Relaxed structures: Pt2S3Se

One point defect at a time was put into Pt2S3Se: S vacancy (site 2 of 3); Pt vacancy (next to 5 S and 1 Se). The perfect cell has 24 atoms. Its lattice was held, and the atoms relaxed.

A neutral S vacancy (site 2 of 3) in Pt2S3Se (Pm), 24-atom cell, relaxed in r2SCAN+D3(BJ) (VASP):
23
Lattice="-5.1399 0 6.2199 5.1502 0 6.2285 -5.145 7.185 -0.0043" pbc="T T T"
S -3.95 5.401 2.061
Pt 0.004 0.003 3.111
Pt 0.004 3.589 3.111
Pt -5.087 3.579 3.169
S -1.191 1.796 4.155
S -6.307 5.368 4.163
S -1.162 5.409 4.167
S -3.868 0.008 5.167
S 1.259 0.027 5.183
S -3.868 3.585 5.167
S 1.259 3.565 5.183
Pt -5.065 1.796 6.114
Pt 0.003 1.796 6.222
Pt -5.101 5.392 6.208
Pt 0.044 5.385 6.212
Se 3.831 0.027 7.194
Se -6.459 3.566 7.186
Se -1.329 0.002 7.322
Se -1.329 3.591 7.322
S -3.957 1.796 8.302
S 1.177 1.796 8.334
S -3.945 5.376 8.285
Pt 0.063 0.014 9.397

A neutral S vacancy (site 2 of 3) in Pt2S3Se (Pm), 24-atom cell, relaxed in rev-vdW-DF2 (VASP):
23
Lattice="-4.9314 0 6.2888 4.9403 0 6.2968 -4.9358 7.2624 -0.004" pbc="T T T"
S -3.733 5.48 2.07
Pt 0.004 0.006 3.146
Pt 0.004 3.625 3.146
Pt -4.88 3.623 3.207
S -1.195 1.816 4.207
S -6.095 5.43 4.206
S -1.159 5.464 4.21
S -3.663 0.011 5.221
S 1.255 0.029 5.246
S -3.663 3.621 5.221
S 1.255 3.602 5.246
Pt -4.861 1.816 6.177
Pt -0.008 1.816 6.293
Pt -4.893 5.447 6.272
Pt 0.043 5.446 6.276
Se 3.619 0.031 7.273
Se -6.252 3.601 7.265
Se -1.333 3.641 7.413
Se -6.269 7.253 7.409
S -3.754 1.816 8.396
S 1.158 1.816 8.429
S -3.728 5.414 8.363
Pt 0.06 0.008 9.504

A neutral Pt vacancy (next to 5 S and 1 Se) in Pt2S3Se (Pm), 24-atom cell, relaxed in r2SCAN+D3(BJ) (VASP) (doubtful: the cell, or its vacuum, may be too small for this result):
23
Lattice="-5.1399 0 6.2199 5.1502 0 6.2285 -5.145 7.185 -0.0043" pbc="T T T"
S -4.132 5.457 2.071
Pt -5.134 3.584 3.125
S -0.97 1.711 4.131
S -1.229 5.377 4.104
S -6.115 5.474 4.127
S -3.982 0 5.223
S -3.875 3.495 5.198
S 1.27 3.69 5.203
S 1.72 0 5.492
Pt -5.264 1.786 6.192
Pt 0.181 1.787 6.207
Pt -4.964 5.398 6.203
Pt -0.119 5.399 6.196
Se 3.447 0 7.053
Se -1.231 0 7.203
Se -1.337 3.486 7.23
Se -6.482 3.699 7.226
S -4.127 1.728 8.296
S 1.24 1.813 8.347
S -3.905 5.372 8.343
Pt -5.128 3.601 9.349
Pt 0.015 0 9.355
S -1.224 1.808 10.328

A neutral Pt vacancy (next to 5 S and 1 Se) in Pt2S3Se (Pm), 24-atom cell, relaxed in rev-vdW-DF2 (VASP) (doubtful: the cell, or its vacuum, may be too small for this result):
23
Lattice="-4.9314 0 6.2888 4.9403 0 6.2968 -4.9358 7.2624 -0.004" pbc="T T T"
S -3.819 5.451 2.051
Pt -4.925 3.635 3.162
Pt 0.011 3.627 3.165
S -1.073 1.788 4.211
S -1.212 5.434 4.166
S -6.009 5.474 4.207
S -3.695 0 5.238
S -3.664 3.577 5.25
S 1.271 3.686 5.253
S 1.605 0 5.542
Pt -4.986 1.811 6.245
Pt -0.05 5.452 6.249
Pt 0.115 1.804 6.286
Pt -4.821 5.458 6.282
Se 3.366 0 7.157
Se -1.306 0 7.324
Se -1.349 3.565 7.32
Se -6.284 3.697 7.316
S -3.814 1.812 8.344
S 1.217 1.833 8.423
S -3.719 5.43 8.419
Pt 0.013 0 9.461
S -1.208 1.829 10.459
